Relaxed structures: SbPS4

In SbPS4, one Sb atom in 8 was replaced by Si or Bi. All runs used one cell of 48 atoms, in which the atoms and the lattice relaxed.

SbPS4 (C2221), relaxed in r2SCAN (our DFT code):
{"group": "C222_1", "cell": {"a": 6.899, "b": 9.288, "c": 9.94}, "sites": [["P", "4b", 0, 0.235, 0.75], ["S", "8c", 0.0191, 0.3488, 0.5702], ["S", "8c", 0.247, 0.3734, 0.2488], ["Sb", "4a", 0.2304, 0, 0.5]]}

SbPS4 (C2221), relaxed in PBEsol (our DFT code):
{"group": "C222_1", "cell": {"a": 6.791, "b": 9.039, "c": 9.829}, "sites": [["P", "4b", 0, 0.2297, 0.75], ["S", "8c", 0.0241, 0.3437, 0.5668], ["S", "8c", 0.2418, 0.3817, 0.2527], ["Sb", "4a", 0.2277, 0, 0.5]]}

SbPS4 (C2221), relaxed in r2SCAN+rVV10 (our DFT code):
{"group": "C222_1", "cell": {"a": 6.786, "b": 9.179, "c": 9.856}, "sites": [["P", "4b", 0, 0.2325, 0.75], ["S", "8c", 0.0209, 0.3453, 0.5679], ["S", "8c", 0.2434, 0.3779, 0.2511], ["Sb", "4a", 0.2267, 0, 0.5]]}

SbPS4 (C2221), relaxed in HISS+SOC (our DFT code):
{"group": "C222_1", "cell": {"a": 6.849, "b": 9.26, "c": 9.851}, "sites": [["P", "4b", 0, 0.2371, 0.75], ["S", "8c", 0.0185, 0.3511, 0.5709], ["S", "8c", 0.2473, 0.371, 0.2478], ["Sb", "4a", 0.2319, 0, 0.5]]}

SbPS4 (C2221), relaxed in HSE06 (VASP):
{"group": "C222_1", "cell": {"a": 6.919, "b": 9.257, "c": 9.901}, "sites": [["P", "4b", 0, 0.2367, 0.75], ["S", "8c", 0.0182, 0.3511, 0.5711], ["S", "8c", 0.2488, 0.3712, 0.2476], ["Sb", "4a", 0.2308, 0, 0.5]]}

SbPS4 (C2221), relaxed in LDA (CP2K):
{"group": "C222_1", "cell": {"a": 6.658, "b": 9.005, "c": 9.654}, "sites": [["P", "4b", 0, 0.2276, 0.75], ["S", "8c", 0.0315, 0.3408, 0.5649], ["S", "8c", 0.2397, 0.3853, 0.2583], ["Sb", "4a", 0.228, 0, 0.5]]}

Si substituting for Sb in SbPS4 (C2221), 1 in 8, relaxed in r2SCAN (our DFT code):
{"group": "C2", "cell": {"a": 18.406, "b": 13.883, "c": 13.422, "beta": 133.02}, "sites": [["P", "4c", 0.0055, 0.7401, 0.7288], ["P", "4c", 0.0129, 0.2458, 0.7554], ["P", "4c", 0.2404, 0.5043, 0.2535], ["P", "4c", 0.2423, 0.9999, 0.2517], ["S", "4c", 0.0435, 0.24, 0.9353], ["S", "4c", 0.0471, 0.6029, 0.7483], ["S", "4c", 0.053, 0.7741, 0.9159], ["S", "4c", 0.067, 0.1177, 0.7593], ["S", "4c", 0.0736, 0.368, 0.7587], ["S", "4c", 0.0786, 0.8373, 0.6936], ["S", "4c", 0.1096, 0.0146, 0.5562], ["S", "4c", 0.11, 0.5098, 0.5675], ["S", "4c", 0.1344, 0.2577, 0.4282], ["S", "4c", 0.1408, 0.764, 0.4451], ["S", "4c", 0.1834, 0.8782, 0.2517], ["S", "4c", 0.1838, 0.3828, 0.2601], ["S", "4c", 0.1873, 0.6328, 0.2456], ["S", "4c", 0.1882, 0.1281, 0.2491], ["S", "4c", 0.2088, 0.9892, 0.07], ["S", "4c", 0.2131, 0.4844, 0.0769], ["Sb", "2a", 0, 0.3862, 0], ["Sb", "2a", 0, 0.9012, 0], ["Sb", "2b", 0, 0.365, 0.5], ["Sb", "4c", 0.2424, 0.6291, 0.9953], ["Sb", "4c", 0.2475, 0.6201, 0.5023], ["Si", "2b", 0, 0.9057, 0.5]]}

Si substituting for Sb in SbPS4 (C2221), 1 in 8, relaxed in PBEsol (our DFT code):
{"group": "C2", "cell": {"a": 17.96, "b": 13.598, "c": 13.159, "beta": 132.7}, "sites": [["P", "4c", 0.0064, 0.7378, 0.7287], ["P", "4c", 0.0181, 0.2448, 0.7573], ["P", "4c", 0.2379, 0.5054, 0.2542], ["P", "4c", 0.2394, 0.002, 0.2535], ["S", "4c", 0.0454, 0.5954, 0.7465], ["S", "4c", 0.0487, 0.2375, 0.9401], ["S", "4c", 0.0552, 0.7683, 0.921], ["S", "4c", 0.0698, 0.112, 0.7578], ["S", "4c", 0.0847, 0.8359, 0.6987], ["S", "4c", 0.0877, 0.3668, 0.7678], ["S", "4c", 0.1097, 0.0175, 0.5524], ["S", "4c", 0.1105, 0.5153, 0.5628], ["S", "4c", 0.1305, 0.2612, 0.4307], ["S", "4c", 0.1407, 0.7661, 0.4496], ["S", "4c", 0.1789, 0.3855, 0.2688], ["S", "4c", 0.18, 0.8783, 0.2588], ["S", "4c", 0.1812, 0.1329, 0.2462], ["S", "4c", 0.1872, 0.6404, 0.2436], ["S", "4c", 0.2038, 0.9879, 0.0677], ["S", "4c", 0.2073, 0.4795, 0.0731], ["Sb", "2a", 0, 0.3882, 0], ["Sb", "2a", 0, 0.9031, 0], ["Sb", "2b", 0, 0.3655, 0.5], ["Sb", "4c", 0.2395, 0.6293, 0.9938], ["Sb", "4c", 0.2484, 0.6195, 0.5001], ["Si", "2b", 0, 0.9048, 0.5]]}

Si substituting for Sb in SbPS4 (C2221), 1 in 8, relaxed in r2SCAN+rVV10 (our DFT code):
{"group": "C2", "cell": {"a": 18.216, "b": 13.562, "c": 13.269, "beta": 132.85}, "sites": [["P", "4c", 0.0069, 0.7392, 0.7312], ["P", "4c", 0.0156, 0.2421, 0.757], ["P", "4c", 0.2398, 0.5057, 0.255], ["P", "4c", 0.2427, 0.0027, 0.2551], ["S", "4c", 0.0459, 0.238, 0.9382], ["S", "4c", 0.0463, 0.5971, 0.7516], ["S", "4c", 0.0542, 0.774, 0.9197], ["S", "4c", 0.0662, 0.1083, 0.7607], ["S", "4c", 0.0835, 0.8338, 0.6956], ["S", "4c", 0.0848, 0.3623, 0.7656], ["S", "4c", 0.1086, 0.5109, 0.5633], ["S", "4c", 0.1093, 0.0158, 0.5527], ["S", "4c", 0.1313, 0.2593, 0.4293], ["S", "4c", 0.1387, 0.7664, 0.4457], ["S", "4c", 0.1794, 0.8829, 0.258], ["S", "4c", 0.1798, 0.3864, 0.2665], ["S", "4c", 0.1895, 0.6401, 0.2451], ["S", "4c", 0.1915, 0.1365, 0.2519], ["S", "4c", 0.2071, 0.9879, 0.0709], ["S", "4c", 0.2103, 0.4802, 0.0762], ["Sb", "2a", 0, 0.389, 0], ["Sb", "2a", 0, 0.9079, 0], ["Sb", "2b", 0, 0.3607, 0.5], ["Sb", "4c", 0.2414, 0.6285, 0.9956], ["Sb", "4c", 0.247, 0.6207, 0.5008], ["Si", "2b", 0, 0.9046, 0.5]]}

Si substituting for Sb in SbPS4 (C2221), 1 in 8, relaxed in HSE06 (VASP):
{"group": "C2", "cell": {"a": 18.351, "b": 13.967, "c": 13.405, "beta": 133.17}, "sites": [["P", "4c", 0.006, 0.741, 0.7271], ["P", "4c", 0.0107, 0.2474, 0.7544], ["P", "4c", 0.2404, 0.5041, 0.2514], ["P", "4c", 0.2419, 0.9976, 0.2502], ["S", "4c", 0.0416, 0.2414, 0.9337], ["S", "4c", 0.0492, 0.6066, 0.744], ["S", "4c", 0.0567, 0.7741, 0.9144], ["S", "4c", 0.0667, 0.122, 0.7592], ["S", "4c", 0.0674, 0.3701, 0.7543], ["S", "4c", 0.077, 0.8403, 0.6938], ["S", "4c", 0.1101, 0.0156, 0.5594], ["S", "4c", 0.1104, 0.5079, 0.5692], ["S", "4c", 0.1371, 0.2569, 0.4281], ["S", "4c", 0.1415, 0.7631, 0.4438], ["S", "4c", 0.1848, 0.8754, 0.2491], ["S", "4c", 0.185, 0.629, 0.2447], ["S", "4c", 0.1863, 0.3811, 0.2557], ["S", "4c", 0.1867, 0.1233, 0.2485], ["S", "4c", 0.2089, 0.9896, 0.0694], ["S", "4c", 0.2139, 0.4872, 0.0758], ["Sb", "2a", 0, 0.3861, 0], ["Sb", "2a", 0, 0.8966, 0], ["Sb", "2b", 0, 0.3649, 0.5], ["Sb", "4c", 0.2426, 0.6303, 0.9932], ["Sb", "4c", 0.247, 0.6189, 0.503], ["Si", "2b", 0, 0.907, 0.5]]}

Si substituting for Sb in SbPS4 (C2221), 1 in 8, relaxed in LDA (CP2K):
{"group": "C2", "cell": {"a": 17.97, "b": 13.11, "c": 12.991, "beta": 132.98}, "sites": [["P", "4c", 0.0076, 0.7364, 0.731], ["P", "4c", 0.0205, 0.2391, 0.7595], ["P", "4c", 0.2386, 0.5073, 0.2569], ["P", "4c", 0.2408, 0.0065, 0.2568], ["S", "4c", 0.0437, 0.5884, 0.7469], ["S", "4c", 0.05, 0.2305, 0.9426], ["S", "4c", 0.0562, 0.7641, 0.9254], ["S", "4c", 0.0663, 0.0992, 0.7573], ["S", "4c", 0.0888, 0.8331, 0.7023], ["S", "4c", 0.1007, 0.3577, 0.778], ["S", "4c", 0.1079, 0.0185, 0.5486], ["S", "4c", 0.1082, 0.5185, 0.56], ["S", "4c", 0.1265, 0.2653, 0.4299], ["S", "4c", 0.1377, 0.7725, 0.4488], ["S", "4c", 0.1756, 0.3928, 0.2796], ["S", "4c", 0.1764, 0.8891, 0.2714], ["S", "4c", 0.1917, 0.1473, 0.2499], ["S", "4c", 0.1936, 0.6501, 0.2448], ["S", "4c", 0.2013, 0.9826, 0.0681], ["S", "4c", 0.2036, 0.4716, 0.0726], ["Sb", "2a", 0, 0.3891, 0], ["Sb", "2a", 0, 0.9097, 0], ["Sb", "2b", 0, 0.3603, 0.5], ["Sb", "4c", 0.2392, 0.626, 0.9954], ["Sb", "4c", 0.2474, 0.6223, 0.4999], ["Si", "2b", 0, 0.9028, 0.5]]}

Bi substituting for Sb in SbPS4 (C2221), 1 in 8, relaxed in r2SCAN (our DFT code):
{"group": "C2", "cell": {"a": 18.577, "b": 13.819, "c": 13.595, "beta": 132.96}, "sites": [["Bi", "2b", 0, 0.1377, 0.5], ["P", "4c", 0.0077, 0.4987, 0.2511], ["P", "4c", 0.0103, 0.9968, 0.2523], ["P", "4c", 0.2435, 0.7517, 0.7503], ["P", "4c", 0.2442, 0.2518, 0.7555], ["S", "4c", 0.0397, 0.4915, 0.4304], ["S", "4c", 0.0437, 0.9861, 0.4313], ["S", "4c", 0.0595, 0.3699, 0.2533], ["S", "4c", 0.0629, 0.1237, 0.2503], ["S", "4c", 0.0649, 0.6228, 0.2513], ["S", "4c", 0.065, 0.8715, 0.2499], ["S", "4c", 0.1084, 0.7592, 0.0674], ["S", "4c", 0.1096, 0.2594, 0.0705], ["S", "4c", 0.1367, 0.0075, 0.9271], ["S", "4c", 0.1386, 0.511, 0.9289], ["S", "4c", 0.1865, 0.628, 0.751], ["S", "4c", 0.1872, 0.1306, 0.7608], ["S", "4c", 0.1939, 0.8805, 0.7531], ["S", "4c", 0.1949, 0.3814, 0.7563], ["S", "4c", 0.2082, 0.2384, 0.5734], ["S", "4c", 0.2095, 0.7395, 0.5698], ["Sb", "2a", 0, 0.1143, 0], ["Sb", "2a", 0, 0.6137, 0], ["Sb", "2b", 0, 0.6368, 0.5], ["Sb", "4c", 0.2492, 0.3668, 0.0007], ["Sb", "4c", 0.2493, 0.3819, 0.5018]]}

Bi substituting for Sb in SbPS4 (C2221), 1 in 8, relaxed in PBEsol (our DFT code):
{"group": "C2", "cell": {"a": 18.08, "b": 13.392, "c": 13.327, "beta": 132.65}, "sites": [["Bi", "2b", 0, 0.143, 0.5], ["P", "4c", 0.0142, 0.4923, 0.2575], ["P", "4c", 0.0182, 0.9905, 0.2594], ["P", "4c", 0.243, 0.7589, 0.7562], ["P", "4c", 0.2432, 0.2575, 0.7623], ["S", "4c", 0.0433, 0.4906, 0.4374], ["S", "4c", 0.0495, 0.9821, 0.4397], ["S", "4c", 0.0538, 0.35, 0.2607], ["S", "4c", 0.0637, 0.8532, 0.2557], ["S", "4c", 0.0888, 0.1116, 0.2666], ["S", "4c", 0.0924, 0.6066, 0.2679], ["S", "4c", 0.1057, 0.759, 0.0595], ["S", "4c", 0.1067, 0.2632, 0.0635], ["S", "4c", 0.1288, 0.0131, 0.9255], ["S", "4c", 0.1316, 0.5179, 0.928], ["S", "4c", 0.1758, 0.1457, 0.777], ["S", "4c", 0.1775, 0.6415, 0.7658], ["S", "4c", 0.2018, 0.2317, 0.5751], ["S", "4c", 0.202, 0.8991, 0.759], ["S", "4c", 0.2031, 0.7356, 0.57], ["S", "4c", 0.2057, 0.3997, 0.7631], ["Sb", "2a", 0, 0.1083, 0], ["Sb", "2a", 0, 0.604, 0], ["Sb", "2b", 0, 0.6459, 0.5], ["Sb", "4c", 0.2478, 0.3774, 0.5019], ["Sb", "4c", 0.2487, 0.3721, 0.0001]]}

Bi substituting for Sb in SbPS4 (C2221), 1 in 8, relaxed in r2SCAN+rVV10 (our DFT code):
{"group": "C2", "cell": {"a": 18.346, "b": 13.455, "c": 13.451, "beta": 132.9}, "sites": [["Bi", "2b", 0, 0.1447, 0.5], ["P", "4c", 0.012, 0.4942, 0.2566], ["P", "4c", 0.0155, 0.9921, 0.2582], ["P", "4c", 0.2444, 0.7572, 0.7553], ["P", "4c", 0.2447, 0.2556, 0.7614], ["S", "4c", 0.0425, 0.4933, 0.4361], ["S", "4c", 0.047, 0.9855, 0.4371], ["S", "4c", 0.0539, 0.3547, 0.2603], ["S", "4c", 0.0626, 0.8571, 0.2558], ["S", "4c", 0.082, 0.1135, 0.2622], ["S", "4c", 0.0848, 0.61, 0.2631], ["S", "4c", 0.1062, 0.7566, 0.0612], ["S", "4c", 0.1071, 0.26, 0.0651], ["S", "4c", 0.1307, 0.0114, 0.9253], ["S", "4c", 0.1334, 0.5164, 0.9269], ["S", "4c", 0.1787, 0.1425, 0.7724], ["S", "4c", 0.1799, 0.6393, 0.7616], ["S", "4c", 0.203, 0.8952, 0.7591], ["S", "4c", 0.2043, 0.2332, 0.5757], ["S", "4c", 0.2051, 0.3951, 0.7626], ["S", "4c", 0.2058, 0.7366, 0.571], ["Sb", "2a", 0, 0.1075, 0], ["Sb", "2a", 0, 0.6041, 0], ["Sb", "2b", 0, 0.646, 0.5], ["Sb", "4c", 0.2484, 0.3778, 0.5024], ["Sb", "4c", 0.2489, 0.3715, 0.0006]]}

Bi substituting for Sb in SbPS4 (C2221), 1 in 8, relaxed in HISS+SOC (our DFT code):
{"group": "C2", "cell": {"a": 18.545, "b": 13.726, "c": 13.522, "beta": 133.15}, "sites": [["Bi", "2b", 0, 0.136, 0.5], ["P", "4c", 0.0064, 0.4991, 0.2506], ["P", "4c", 0.0084, 0.9971, 0.2512], ["P", "4c", 0.2443, 0.7512, 0.75], ["P", "4c", 0.2456, 0.2518, 0.7549], ["S", "4c", 0.0382, 0.4916, 0.4293], ["S", "4c", 0.0416, 0.9861, 0.4296], ["S", "4c", 0.0596, 0.3712, 0.2539], ["S", "4c", 0.0602, 0.1242, 0.2486], ["S", "4c", 0.0615, 0.6239, 0.2493], ["S", "4c", 0.0642, 0.8722, 0.251], ["S", "4c", 0.1077, 0.76, 0.0685], ["S", "4c", 0.1093, 0.2592, 0.0715], ["S", "4c", 0.1381, 0.0072, 0.9272], ["S", "4c", 0.1397, 0.5102, 0.9282], ["S", "4c", 0.1877, 0.6268, 0.7488], ["S", "4c", 0.1901, 0.1291, 0.7588], ["S", "4c", 0.1941, 0.8789, 0.7535], ["S", "4c", 0.1951, 0.38, 0.7564], ["S", "4c", 0.2106, 0.2396, 0.5741], ["S", "4c", 0.2113, 0.7401, 0.5706], ["Sb", "2a", 0, 0.1156, 0], ["Sb", "2a", 0, 0.6157, 0], ["Sb", "2b", 0, 0.6354, 0.5], ["Sb", "4c", 0.2492, 0.3669, 0.0001], ["Sb", "4c", 0.2498, 0.3821, 0.5018]]}

Bi substituting for Sb in SbPS4 (C2221), 1 in 8, relaxed in HSE06 (VASP):
{"group": "C2", "cell": {"a": 18.522, "b": 13.865, "c": 13.549, "beta": 132.98}, "sites": [["Bi", "2b", 0, 0.1366, 0.5], ["P", "4c", 0.0067, 0.499, 0.2507], ["P", "4c", 0.0092, 0.9969, 0.2518], ["P", "4c", 0.2442, 0.7514, 0.7499], ["P", "4c", 0.2452, 0.2519, 0.7553], ["S", "4c", 0.038, 0.4918, 0.4292], ["S", "4c", 0.0423, 0.9864, 0.4302], ["S", "4c", 0.0595, 0.3716, 0.2542], ["S", "4c", 0.0604, 0.1233, 0.2485], ["S", "4c", 0.0622, 0.6226, 0.2495], ["S", "4c", 0.0648, 0.873, 0.2507], ["S", "4c", 0.1078, 0.7593, 0.0685], ["S", "4c", 0.1092, 0.2591, 0.0717], ["S", "4c", 0.1376, 0.0069, 0.9264], ["S", "4c", 0.1395, 0.5102, 0.9283], ["S", "4c", 0.1874, 0.628, 0.749], ["S", "4c", 0.1887, 0.1307, 0.7592], ["S", "4c", 0.1945, 0.8786, 0.7537], ["S", "4c", 0.1959, 0.3799, 0.7572], ["S", "4c", 0.2101, 0.2395, 0.5743], ["S", "4c", 0.2111, 0.7401, 0.5705], ["Sb", "2a", 0, 0.1149, 0], ["Sb", "2a", 0, 0.6145, 0], ["Sb", "2b", 0, 0.6362, 0.5], ["Sb", "4c", 0.2491, 0.3664, 0.0006], ["Sb", "4c", 0.2497, 0.3823, 0.502]]}

Bi substituting for Sb in SbPS4 (C2221), 1 in 8, relaxed in LDA (CP2K):
{"group": "C2", "cell": {"a": 18.129, "b": 12.894, "c": 13.21, "beta": 133.28}, "sites": [["Bi", "2b", 0, 0.1476, 0.5], ["P", "4c", 0.0167, 0.4889, 0.2606], ["P", "4c", 0.0194, 0.9871, 0.2616], ["P", "4c", 0.2436, 0.7627, 0.7594], ["P", "4c", 0.2442, 0.2605, 0.7644], ["S", "4c", 0.0461, 0.4868, 0.4416], ["S", "4c", 0.0502, 0.9788, 0.4425], ["S", "4c", 0.051, 0.3398, 0.2618], ["S", "4c", 0.0583, 0.8415, 0.2573], ["S", "4c", 0.1013, 0.1036, 0.277], ["S", "4c", 0.104, 0.599, 0.2778], ["S", "4c", 0.1043, 0.7639, 0.056], ["S", "4c", 0.1052, 0.2678, 0.0594], ["S", "4c", 0.1259, 0.0199, 0.925], ["S", "4c", 0.1279, 0.5241, 0.9261], ["S", "4c", 0.1755, 0.1509, 0.7846], ["S", "4c", 0.1759, 0.6489, 0.7761], ["S", "4c", 0.2011, 0.2255, 0.5765], ["S", "4c", 0.2012, 0.7297, 0.572], ["S", "4c", 0.206, 0.9101, 0.7596], ["S", "4c", 0.2079, 0.4088, 0.7618], ["Sb", "2a", 0, 0.105, 0], ["Sb", "2a", 0, 0.6009, 0], ["Sb", "2b", 0, 0.6498, 0.5], ["Sb", "4c", 0.2486, 0.3748, 0.5019], ["Sb", "4c", 0.249, 0.3755, 0.0001]]}
